Monoclinic Ta4AlGa3B4 from first principles

Ta4AlGa3B4 was modelled from TaAlB (Cmcm) by replacing 75% of the Al by Ga in an ordered pattern.

How was it computed?
Structure relaxed by r2SCAN in our DFT code. Relaxed separately: PBEsol (our DFT code), the machine-learned potential MACE-MPA-0 and SG4 (VASP).

Computing times, on virtual CPUs of a shared AMD EPYC server
Method | k-points | One run
r2SCAN (our DFT code) | 7×7×4 | 1.7 min on 1 CPU
PBEsol (our DFT code) | 7×7×4 | 62 s on 1 CPU
SG4 (VASP) | 7×7×4 | not given
SCAN (VASP) | 7×7×4 | not given
MACE-MPA-0 | n/a | under 1 s on 1 CPU
One run is the wall time to compute the 12-atom cell from scratch, at fixed geometry with those k-points, plus any analysis of its bands, orbitals and charges, which differs between methods.

SG4 is a GGA for solids, built on the semiclassical atom's expansion to fourth order. The density of states is a broadened average over interpolated bands, and can be 20% or more from the value at the Fermi level itself.

Where are the atoms?
The crystal is monoclinic (Cm). Its primitive cell in extended XYZ format, in Å:
12
Lattice="-3.3585 0.0018 3.0797 3.3585 -0.0018 3.0797 1.6753 7.2374 0" pbc="T T T"
B 3.355 6.813 3.852
B -0.004 6.815 3.847
B 1.681 0.409 2.31
B -1.68 0.452 2.31
Ga 3.356 4.298 3.845
Ga -0.003 4.3 3.854
Ga 1.673 2.937 2.31
Al -1.677 2.939 2.31
Ta 0.001 1.29 0.768
Ta 0.001 1.29 3.852
Ta 1.668 5.953 2.31
Ta 1.682 5.93 5.389

What does the calculation predict?
Formation energy (eV/atom): r2SCAN gives −0.460, PBEsol gives −0.476, MACE-MPA-0 gives −0.467, SG4 gives −0.506
Volume per atom (Å³): r2SCAN gives 12.48, PBEsol gives 12.36, MACE-MPA-0 gives 12.65, SG4 gives 12.38
Bulk modulus (GPa): PBEsol gives 202, MACE-MPA-0 gives 201
Density of states within 0.4 eV of E_F (states/eV per atom): r2SCAN gives 0.32, PBEsol gives 0.36, SG4 gives 0.35
Shear modulus (GPa): PBEsol gives 121, MACE-MPA-0 gives 98
Debye temperature from elasticity (K): PBEsol gives 469, MACE-MPA-0 gives 426

It has no band gap in r2SCAN, and the states at the Fermi level are mainly Ta d.

What is known of its stability?
At 0 K, r2SCAN finds no imaginary vibration at the zone centre.